Monoclinic CsTlSe from first principles

The starting structure is a calculated one from the Alexandria database (agm005584578).

We optimised the atoms and lattice with plane-wave r2SCAN in our DFT code, keeping the symmetry. We then ran the hybrid HSE06 (VASP) on the result. For comparison we relaxed it with PBEsol (our DFT code).

Computing times, on virtual CPUs of a shared AMD EPYC server
Method | k-points | One run
r2SCAN (our DFT code) | 6×6×4 | 65 s on 1 CPU
PBEsol (our DFT code) | 6×6×4 | 38 s on 1 CPU
r2SCAN+D4 (our DFT code) | 6×6×4 | 48 s on 1 CPU
rMS-RPBEl (VASP) | 6×6×4 | not given
TPSSh (VASP) | 3×3×2 | not given
HSE06 (VASP) | 3×3×2 | not given
One run is the wall time to compute the 6-atom cell from scratch, at fixed geometry with those k-points, plus any analysis of its bands, orbitals and charges, which differs between methods.

Spin-orbit coupling is left out of the properties listed below, though the crystal holds Tl.

The crystal is monoclinic (C2/m). Its primitive cell in JSON:
{"lattice_angstrom": [[6.5121, -2.4351, -0.0074], [6.5121, 2.4351, -0.0074], [-2.3629, 0.0, 7.951]], "species": ["Se", "Se", "Cs", "Cs", "Tl", "Tl"], "fractional": [[0.2019, 0.2019, 0.7638], [0.7981, 0.7981, 0.2362], [0.1089, 0.1089, 0.312], [0.8911, 0.8911, 0.688], [0.3751, 0.3751, 0.0841], [0.6249, 0.6249, 0.9159]]}

Property | Method and value
Band gap (eV) | r2SCAN gives 1.62, HSE06 gives 1.90, PBEsol gives 1.23
Formation energy (eV/atom) | r2SCAN gives −0.919, PBEsol gives −0.749
Volume per atom (Å³) | r2SCAN gives 42.01, PBEsol gives 39.89
Mean static permittivity | r2SCAN gives 9.8, PBEsol gives 10.5
Bulk modulus (GPa) | PBEsol gives 16
Harmonic-mean electron mass (m_e) | r2SCAN gives 0.539, PBEsol gives 0.484

In r2SCAN the gap is indirect; the valence edge is mainly Se p and Tl s. rMS-RPBEl in the program VASP disagrees on the volume per atom, giving 45.87 Å³.

At 0 K, r2SCAN finds no imaginary vibration at the zone centre.